Relaxed structures: Hf3Co4Si4

One point defect at a time was put into Hf3Co4Si4: Co-on-Si antisite (6-fold site); Co vacancy; Hf vacancy (6-fold site). The perfect cell has 33 atoms. Its lattice was held, and the atoms relaxed.

A neutral Co-on-Si antisite (6-fold site) in Hf3Co4Si4 (Immm), 33-atom cell, relaxed in r2SCAN:
33
Lattice="-1.8692 -3.206 6.2605 1.8692 3.206 6.2605 -7.477 6.412 0" pbc="T T T"
Hf -3.739 3.2 1.604
Co -1.86 1.28 2.2
Co -5.608 5.131 2.194
Si -7.467 6.415 2.702
Si -5.622 3.228 3.552
Si -1.869 3.206 3.602
Co -3.757 1.924 4.056
Co 0.004 1.946 4.064
Co -7.493 4.49 4.052
Co -3.742 4.466 4.064
Hf -1.909 0.022 4.618
Hf -5.608 6.412 4.659
Si -0.002 1.239 6.247
Si -7.491 5.176 6.248
Si -3.737 5.173 6.247
Si -3.725 7.648 6.248
Si -3.725 -1.239 6.264
Si -3.752 1.239 6.264
Hf -9.334 3.201 6.254
Hf -5.62 3.211 6.254
Hf -1.869 3.206 6.406
Hf -5.608 6.412 7.846
Hf -1.869 0.006 7.865
Co 0.004 1.941 8.45
Co -3.742 4.471 8.45
Co -3.748 1.926 8.46
Co -7.477 4.487 8.454
Si -5.618 3.203 8.963
Co -1.869 3.206 8.991
Si -7.463 6.39 9.812
Co -1.851 1.282 10.317
Co -5.592 5.128 10.312
Hf -3.699 3.184 10.879

A neutral Co-on-Si antisite (6-fold site) in Hf3Co4Si4 (Immm), 33-atom cell, relaxed in PBEsol:
33
Lattice="-1.8628 -3.1941 6.2396 1.8628 3.1941 6.2396 -7.4514 6.3881 0" pbc="T T T"
Hf -3.725 3.188 1.593
Co -1.854 1.273 2.19
Co -5.588 5.113 2.183
Si -7.44 6.39 2.695
Si -5.604 3.216 3.536
Si -1.863 3.194 3.595
Co -3.746 1.92 4.043
Co -7.468 4.472 4.04
Co 0.005 1.94 4.051
Co -3.731 4.448 4.051
Hf -1.903 0.024 4.607
Hf -5.589 6.388 4.651
Si -3.712 -1.238 6.242
Si -3.74 1.238 6.242
Si -0.002 1.238 6.225
Hf -9.3 3.188 6.232
Hf -5.603 3.2 6.232
Si -7.466 5.157 6.226
Si -3.724 5.15 6.225
Si -3.711 7.619 6.226
Hf -1.863 3.194 6.403
Hf -1.864 0.006 7.833
Hf -5.589 6.388 7.81
Co -3.735 1.921 8.43
Co 0.003 1.937 8.417
Co -7.452 4.469 8.422
Co -3.729 4.451 8.417
Si -5.6 3.192 8.934
Co -1.863 3.194 8.968
Si -7.436 6.367 9.775
Co -1.843 1.274 10.283
Co -5.572 5.11 10.28
Hf -3.686 3.17 10.847

A neutral Co vacancy in Hf3Co4Si4 (Immm), 33-atom cell, relaxed in r2SCAN:
32
Lattice="-1.8692 -3.206 6.2605 1.8692 3.206 6.2605 -7.477 6.412 0" pbc="T T T"
Hf -3.739 3.134 1.641
Co -1.825 1.256 2.162
Co -5.604 5.115 2.217
Si -7.458 6.391 2.695
Si -5.591 3.178 3.571
Si -1.886 3.18 3.565
Co -0.036 1.948 4.05
Co -3.73 4.419 4.051
Co -7.511 4.491 4.067
Hf -1.859 0.044 4.636
Hf -5.614 6.42 4.663
Si -3.715 -1.216 6.244
Hf -9.322 3.207 6.247
Si -3.75 5.136 6.234
Si -3.757 1.269 6.288
Si 0.013 1.261 6.26
Hf -5.668 3.215 6.285
Hf -1.832 3.236 6.274
Si -7.494 5.19 6.257
Si -3.736 7.63 6.28
Hf -1.874 0.03 7.868
Hf -5.604 6.41 7.87
Co -3.782 4.462 8.428
Co -3.731 1.927 8.492
Co -0.008 1.928 8.456
Co -7.476 4.486 8.46
Si -1.872 3.278 8.935
Si -5.623 3.174 8.978
Si -7.477 6.395 9.815
Co -1.843 1.358 10.297
Co -5.566 5.114 10.327
Hf -3.746 3.213 10.921

A neutral Co vacancy in Hf3Co4Si4 (Immm), 33-atom cell, relaxed in PBEsol:
32
Lattice="-1.8628 -3.1941 6.2396 1.8628 3.1941 6.2396 -7.4514 6.3881 0" pbc="T T T"
Hf -3.72 3.136 1.621
Co -1.815 1.252 2.149
Co -5.583 5.09 2.212
Si -7.432 6.36 2.688
Si -5.561 3.15 3.561
Si -1.887 3.155 3.556
Co -0.031 1.936 4.034
Co -3.716 4.4 4.044
Co -7.481 4.468 4.059
Hf -1.851 0.044 4.626
Hf -5.595 6.392 4.657
Si -3.7 -1.21 6.218
Si -3.742 1.284 6.243
Si 0.012 1.26 6.239
Hf -9.294 3.197 6.226
Si -3.737 5.116 6.217
Si -7.471 5.17 6.239
Hf -5.651 3.208 6.266
Hf -1.821 3.229 6.26
Si -3.725 7.606 6.257
Hf -1.874 0.035 7.833
Hf -5.584 6.39 7.839
Co -0.013 1.924 8.429
Co -3.773 4.444 8.399
Co -7.452 4.466 8.429
Co -3.715 1.917 8.459
Si -1.867 3.282 8.92
Si -5.604 3.157 8.952
Si -7.453 6.372 9.78
Co -1.842 1.343 10.261
Co -5.551 5.095 10.293
Hf -3.734 3.2 10.892

A neutral Hf vacancy (6-fold site) in Hf3Co4Si4 (Immm), 33-atom cell, relaxed in r2SCAN:
{"group": "C2/m", "cell": {"a": 7.422, "b": 12.521, "c": 9.85, "beta": 100.37}, "sites": [["Co", "8j", 0.0382, 0.1761, 0.2369], ["Co", "8j", 0.1322, 0.326, 0.4346], ["Co", "8j", 0.1953, 0.3219, 0.8974], ["Hf", "4h", 0, 0.1258, 0.5], ["Hf", "4i", 0.164, 0.5, 0.6667], ["Hf", "8j", 0.1654, 0.3708, 0.1611], ["Si", "4g", 0, 0.2019, 0], ["Si", "4i", 0.0385, 0, 0.7438], ["Si", "4i", 0.142, 0.5, 0.9388], ["Si", "4i", 0.2085, 0.5, 0.3942], ["Si", "8j", 0.1656, 0.2818, 0.6655]]}

A neutral Hf vacancy (6-fold site) in Hf3Co4Si4 (Immm), 33-atom cell, relaxed in PBEsol:
{"group": "C2/m", "cell": {"a": 7.395, "b": 12.479, "c": 9.815, "beta": 100.35}, "sites": [["Co", "8j", 0.0384, 0.176, 0.2367], ["Co", "8j", 0.132, 0.326, 0.4345], ["Co", "8j", 0.195, 0.3216, 0.8975], ["Hf", "4h", 0, 0.125, 0.5], ["Hf", "4i", 0.1633, 0.5, 0.665], ["Hf", "8j", 0.1642, 0.3713, 0.1609], ["Si", "4g", 0, 0.2006, 0], ["Si", "4i", 0.0379, 0, 0.7461], ["Si", "4i", 0.1453, 0.5, 0.9385], ["Si", "4i", 0.2084, 0.5, 0.3934], ["Si", "8j", 0.1656, 0.2816, 0.6654]]}
